Computed properties of InB3Al2P6 (R3)

InB3Al2P6 was derived from InGa3Al2P6 (R3; itself made from GaP by substitution) by replacing Ga by B.

Method
We optimised the atoms and lattice with plane-wave PBEsol in VASP, keeping the symmetry. We then ran the hybrid HSE06 (VASP) and r2SCAN+rVV10 (VASP) on the result. For comparison we relaxed it with the machine-learned potential MACE-MPA-0.

Computing times, on virtual CPUs of a shared server
Method | k-points | One run
PBEsol (VASP) | 6×6×6 | 2.7 min on 2 CPUs
r2SCAN+rVV10 (VASP) | 6×6×6 | 8.5 min on 2 CPUs
HSE06 (VASP) | 3×3×3 | 6.2 min on 4 CPUs
MACE-MPA-0 | n/a | under 1 s on 1 CPU
One run is the wall time to compute the 12-atom cell from scratch, at fixed geometry with those k-points, plus any analysis of its bands, orbitals and charges, which differs between methods.

The formation energy's elemental references include orthorhombic P.

Structure
Trigonal, R3 (No. 146, hexagonal axes), with a = 6.104 Å, c = 18.282 Å
Al 3a (0, 0, 0.0004), 3a (0, 0, 0.3365)
P 9b (0.3304, 0.3152, 0.2761), 3a (0, 0, 0.1322), 3a (0, 0, 0.4682), 3a (0, 0, 0.8056)
B 9b (0.3320, 0.3303, 0.1684)
In 3a (0, 0, 0.6714)

Al has 4 P at 2.26 to 2.41 Å; In has 4 P at 2.42 to 2.45 Å; B has 4 P at 1.97 to 2.14 Å.

Properties
Property | Method and value
Band gap (eV) | PBEsol gives 0.09, HSE06 gives 0.81, r2SCAN+rVV10 gives 0.36
Formation energy (eV/atom) | PBEsol gives −0.081, MACE-MPA-0 gives −0.060
Volume per atom (Å³) | PBEsol gives 16.39, MACE-MPA-0 gives 16.67
Bulk modulus (GPa) | MACE-MPA-0 gives 72

Stability
At 0 K, MACE-MPA-0 finds no imaginary vibration at the zone centre.